Relaxed structures: Cs2HfF4Cl2

In Cs2HfF4Cl2, every Cl atom was replaced by Br or I. Each began in the structure of Cs2HfF4Cl2, and the atoms and the lattice relaxed within its symmetry.

Cs2HfF4Cl2 (C2/m), relaxed in LDA (GPAW):
{"group": "C2/m", "cell": {"a": 11.966, "b": 6.491, "c": 5.071, "beta": 93.66}, "sites": [["Cl", "4i", 0.1794, 0, 0.7899], ["Cs", "4i", 0.139, 0.5, 0.6832], ["F", "8j", 0.0585, 0.2225, 0.2365], ["Hf", "2a", 0, 0, 0]]}

Cs2HfF4Cl2 (C2/m), relaxed in r2SCAN (VASP):
{"group": "C2/m", "cell": {"a": 12.662, "b": 6.6, "c": 5.391, "beta": 93.57}, "sites": [["Cl", "4i", 0.1786, 0, 0.8282], ["Cs", "4i", 0.1419, 0.5, 0.6504], ["F", "8j", 0.0481, 0.2172, 0.2339], ["Hf", "2a", 0, 0, 0]]}

Cs2HfF4Cl2 (C2/m), relaxed in TM (VASP) (doubtful: it relaxed to a cell whose proportions differ from the given one's by over 8%):
{"group": "C2/m", "cell": {"a": 11.988, "b": 6.675, "c": 5.217, "beta": 93.86}, "sites": [["Cl", "4i", 0.1761, 0, 0.7774], ["Cs", "4i", 0.1402, 0.5, 0.6949], ["F", "8j", 0.0632, 0.2179, 0.2273], ["Hf", "2a", 0, 0, 0]]}

Cs2HfF4Br2 (C2/m), relaxed in TM (VASP) (doubtful: it relaxed to a cell whose proportions differ from the given one's by over 8%):
{"group": "C2/m", "cell": {"a": 13.238, "b": 6.778, "c": 5.136, "beta": 92.53}, "sites": [["Br", "4i", 0.1811, 0, 0.7976], ["Cs", "4i", 0.1276, 0.5, 0.6803], ["F", "8j", 0.0478, 0.2155, 0.2373], ["Hf", "2a", 0, 0, 0]]}

Cs2HfF4I2 (I4/mmm), relaxed in LDA (GPAW):
{"group": "I4/mmm", "cell": {"a": 5.569, "c": 17.338}, "sites": [["Cs", "4e", 0, 0, 0.3808], ["F", "8h", 0.2483, 0.2483, 0], ["Hf", "2a", 0, 0, 0], ["I", "4e", 0, 0, 0.1653]]}

Cs2HfF4I2 (I4/mmm), relaxed in r2SCAN (VASP):
{"group": "I4/mmm", "cell": {"a": 5.803, "c": 17.995}, "sites": [["Cs", "4e", 0, 0, 0.3836], ["F", "8h", 0.2393, 0.2393, 0], ["Hf", "2a", 0, 0, 0], ["I", "4e", 0, 0, 0.1622]]}
